Relaxed structures: Nb4W2Mo3

In Nb4W2Mo3, every W atom was replaced by Ti, V or Ru. Each began in the structure of Nb4W2Mo3, and the atoms and the lattice relaxed within its symmetry.

Nb4Ti2Mo3 (P-3m1), relaxed in PBEsol:
{"group": "P-3m1", "cell": {"a": 4.548, "c": 8.195}, "sites": [["Mo", "1a", 0, 0, 0], ["Mo", "2d", "1/3", "2/3", 0.442], ["Nb", "2c", 0, 0, 0.3338], ["Nb", "2d", "1/3", "2/3", 0.1096], ["Ti", "2d", "1/3", "2/3", 0.7683]]}
